Relaxed structures: La6Bi3SbTe2

One point defect at a time was put into La6Bi3SbTe2: Te vacancy; La vacancy (next to 3 Bi and 3 Te); Bi vacancy (site 2 of 2). The perfect cell has 36 atoms. Its lattice was held, and the atoms relaxed.

La6Bi3SbTe2 (C2/m), relaxed in r2SCAN:
{"group": "C2/m", "cell": {"a": 20.3, "b": 4.665, "c": 9.313, "beta": 103.14}, "sites": [["Bi", "2a", 0, 0, 0], ["Bi", "4i", 0.168, 0.5, 0.3329], ["La", "4i", 0.0009, 0.5, 0.2547], ["La", "4i", 0.1646, 0, 0.5795], ["La", "4i", 0.1652, 0, 0.0853], ["Sb", "2c", 0, 0, 0.5], ["Te", "4i", 0.1672, 0.5, 0.8343]]}

La6Bi3SbTe2 (started in C2/m), relaxed in PBEsol (doubtful: it relaxed to a cell whose proportions differ from the given one's by over 8%):
{"group": "P-1", "cell": {"a": 4.595, "b": 9.159, "c": 10.249, "alpha": 102.74, "beta": 102.95, "gamma": 90.0}, "sites": [["Bi", "1a", 0, 0, 0], ["Bi", "2i", 0.3321, 0.6672, 0.6644], ["La", "2i", 0.1647, 0.5811, 0.3295], ["La", "2i", 0.1661, 0.0838, 0.332], ["La", "2i", 0.4995, 0.7456, 0.999], ["Sb", "1c", 0, 0.5, 0], ["Te", "2i", 0.3331, 0.1663, 0.6662]]}

A neutral Te vacancy in La6Bi3SbTe2 (C2/m), 36-atom cell, relaxed in r2SCAN:
35
Lattice="2.1167 4.6647 -9.0692 -10.15 -2.3324 0 -2.1167 9.3294 9.0692" pbc="T T T"
La -8.552 4.662 -6.751
Bi -5.313 4.653 -6.054
La -2.116 4.673 -5.233
Sb 1.053 4.662 -4.539
La -5.917 2.334 -3.806
La -5.924 6.999 -3.815
Bi -2.702 2.309 -3.008
Bi -2.705 6.998 -3.018
La 0.529 2.335 -2.311
La 0.529 7 -2.305
Te -6.394 -0.004 -1.499
Te -6.405 4.664 -1.502
Te -6.404 9.332 -1.503
La -3.165 0.006 -0.762
La -3.179 4.663 -0.754
La -3.183 9.325 -0.795
Bi -10.146 2.331 0.001
Bi -0.019 9.339 0.004
Bi -10.129 11.656 0.009
La -6.969 2.326 0.78
La -6.977 7 0.762
La -6.967 11.662 0.762
Te -3.742 2.317 1.507
Te -3.747 7.013 1.498
La -10.677 4.669 2.304
La -10.678 9.33 2.313
Bi -7.449 4.667 3.015
Bi -7.466 9.336 3.008
La -4.229 4.668 3.794
La -4.244 9.32 3.805
Sb -1.06 4.665 4.533
Sb -1.069 9.334 4.527
La -8.038 6.992 5.259
Bi -4.822 7.019 6.041
La -1.592 6.993 6.758

A neutral Te vacancy in La6Bi3SbTe2 (C2/m), 36-atom cell, relaxed in PBEsol (doubtful: it relaxed to a cell whose proportions differ from the given one's by over 8%):
35
Lattice="2.0776 4.5948 -8.9205 -9.9886 -2.2974 -0.006 -2.0776 9.1896 8.9205" pbc="T T T"
La -8.428 4.594 -6.647
Bi -5.234 4.583 -5.959
La -2.084 4.6 -5.157
Sb 1.035 4.592 -4.464
La -5.827 2.301 -3.732
La -5.835 6.895 -3.744
Bi -2.657 2.27 -2.953
Bi -2.661 6.892 -2.971
La -9.457 0.004 -2.276
La -9.459 4.598 -2.27
Te -6.293 -0.004 -1.483
Te -6.306 4.595 -1.486
Te -6.308 9.192 -1.487
La -3.149 9.184 -0.78
La -3.129 0.005 -0.737
La -3.147 4.592 -0.726
Bi -9.983 2.297 -0.005
Bi -0.02 9.199 0.005
Bi -9.961 11.482 0.004
La -6.838 2.291 0.749
La -6.847 6.895 0.731
La -6.841 11.486 0.734
Te -3.677 2.28 1.489
Te -3.682 6.911 1.474
La -0.526 6.896 2.264
La -0.53 11.487 2.275
Bi -7.333 4.597 2.961
Bi -7.357 9.195 2.954
La -4.159 4.599 3.713
La -4.175 9.184 3.724
Sb -1.043 4.594 4.458
Sb -1.052 9.194 4.454
La -7.91 6.885 5.184
Bi -4.738 6.92 5.933
La -1.553 6.887 6.648

A neutral La vacancy (next to 3 Bi and 3 Te) in La6Bi3SbTe2 (C2/m), 36-atom cell, relaxed in r2SCAN:
35
Lattice="2.1167 4.6647 -9.0692 -10.15 -2.3324 0 -2.1167 9.3294 9.0692" pbc="T T T"
La -8.511 4.634 -6.782
Bi -5.317 4.646 -6.077
La -2.153 4.639 -5.278
Sb 1.046 4.664 -4.526
La -5.896 2.323 -3.867
La -5.912 6.986 -3.826
Bi -2.7 2.33 -3.008
Bi -2.7 6.999 -3.012
La -9.615 -0.03 -2.269
La 0.516 6.997 -2.31
Te -6.4 0.049 -1.533
Te -6.411 4.661 -1.488
Te -6.395 9.293 -1.533
La -3.176 4.665 -0.78
La -3.21 9.354 -0.757
La -3.201 -0.029 -0.749
Bi -0.011 0.005 -0.004
Bi -0.003 4.669 0.005
Bi -0.008 9.324 -0.003
La -6.98 2.283 0.787
La -6.982 7.052 0.796
Te -3.743 2.336 1.51
Te -3.746 6.997 1.504
Te -3.708 11.653 1.518
La -10.671 4.667 2.317
La -10.641 9.36 2.286
Bi -7.446 4.673 3.013
Bi -7.439 9.329 3.011
La -4.24 4.665 3.823
La -4.268 9.353 3.79
Sb -1.069 4.666 4.536
Sb -1.069 9.33 4.536
La -8.041 7.016 5.292
Bi -4.816 6.996 6.051
La -11.734 4.697 6.803

A neutral La vacancy (next to 3 Bi and 3 Te) in La6Bi3SbTe2 (C2/m), 36-atom cell, relaxed in PBEsol (doubtful: it relaxed to a cell whose proportions differ from the given one's by over 8%):
35
Lattice="2.0776 4.5948 -8.9205 -9.9886 -2.2974 -0.006 -2.0776 9.1896 8.9205" pbc="T T T"
Bi -7.881 2.301 -8.917
La -8.395 4.57 -6.669
Bi -5.234 4.544 -6.002
La -2.115 4.571 -5.199
Sb 1.028 4.592 -4.448
La -5.809 2.284 -3.774
La -5.821 6.875 -3.763
Bi -2.653 2.293 -2.955
Bi -2.661 6.894 -2.964
La 0.512 6.891 -2.268
La -9.452 -0.024 -2.237
Te -6.295 0.019 -1.487
Te -6.314 4.591 -1.473
Te -6.3 9.172 -1.518
La -3.144 4.594 -0.752
La -3.148 -0.025 -0.724
La -3.177 9.213 -0.739
Bi -0.002 4.598 0.008
Bi -0.011 9.187 -0.003
La -6.848 2.255 0.758
La -6.854 6.942 0.757
Te -3.676 2.298 1.49
Te -3.684 6.895 1.482
Te -3.678 11.481 1.487
La -10.493 9.213 2.246
La -10.51 4.598 2.268
Bi -7.321 9.224 2.925
Bi -7.329 4.606 2.957
La -4.171 4.596 3.742
La -4.194 9.212 3.716
Sb -1.049 4.597 4.462
Sb -1.05 9.191 4.461
La -7.907 6.921 5.197
Bi -4.735 6.894 5.949
La -11.536 4.621 6.679

A neutral Bi vacancy (site 2 of 2) in La6Bi3SbTe2 (C2/m), 36-atom cell, relaxed in r2SCAN:
35
Lattice="2.1167 4.6647 -9.0692 -10.15 -2.3324 0 -2.1167 9.3294 9.0692" pbc="T T T"
La -8.548 4.663 -6.759
Bi -5.306 4.649 -6.027
La -2.083 4.677 -5.275
Sb -9.069 2.325 -4.52
Sb -9.088 6.995 -4.532
La -5.929 2.331 -3.802
La -5.91 6.988 -3.806
Bi -2.703 6.961 -3.007
La 0.522 2.331 -2.315
La 0.527 6.992 -2.297
Te -6.433 0.007 -1.519
Te -6.394 4.655 -1.5
Te -6.409 9.333 -1.505
La -3.205 -0.007 -0.757
La -3.17 9.34 -0.782
La -3.186 4.666 -0.724
Bi -0.024 0.013 -0.018
Bi -0.011 4.649 -0.01
Bi -0.001 9.334 -0.001
La -6.97 2.324 0.774
La -6.979 6.994 0.774
La -6.979 11.672 0.77
Te -3.741 2.308 1.523
Te -3.742 6.997 1.503
Te -3.744 11.688 1.483
La -10.666 4.661 2.307
La -10.673 9.335 2.303
Bi -7.445 4.661 3.023
Bi -7.435 9.346 3.029
La -4.235 4.653 3.821
La -4.221 9.326 3.761
Sb -1.074 9.338 4.533
La -8.039 7.007 5.247
Bi -4.823 7.032 6.038
La -1.605 7.004 6.751

A neutral Bi vacancy (site 2 of 2) in La6Bi3SbTe2 (C2/m), 36-atom cell, relaxed in PBEsol (doubtful: it relaxed to a cell whose proportions differ from the given one's by over 8%):
35
Lattice="2.0776 4.5948 -8.9205 -9.9886 -2.2974 -0.006 -2.0776 9.1896 8.9205" pbc="T T T"
La -8.422 4.595 -6.656
Bi -5.225 4.581 -5.935
La -2.049 4.598 -5.192
Sb -8.945 6.89 -4.464
Sb -8.915 2.292 -4.45
La -5.823 2.297 -3.729
La -5.819 6.883 -3.733
Bi -2.658 6.856 -2.957
La 0.51 2.295 -2.278
La -9.46 4.591 -2.262
Te -6.348 0.005 -1.505
Te -6.297 4.587 -1.484
Te -6.314 9.192 -1.49
La -3.141 9.2 -0.759
La -3.175 0 -0.742
La -3.153 4.593 -0.698
Bi -0.027 0.012 -0.017
Bi -0.009 4.58 -0.01
Bi -0.003 9.194 -0.001
La -6.837 2.29 0.743
La -6.85 6.89 0.742
La -6.851 11.496 0.738
Te -3.677 2.266 1.513
Te -3.679 6.893 1.482
Te -3.679 11.519 1.453
La -10.502 4.591 2.261
La -10.51 9.195 2.256
Bi -7.326 4.591 2.968
Bi -7.32 9.205 2.974
La -4.164 4.583 3.744
La -4.153 9.192 3.684
Sb -1.055 9.197 4.457
La -7.911 6.9 5.169
Bi -4.74 6.928 5.936
La -1.568 6.899 6.642
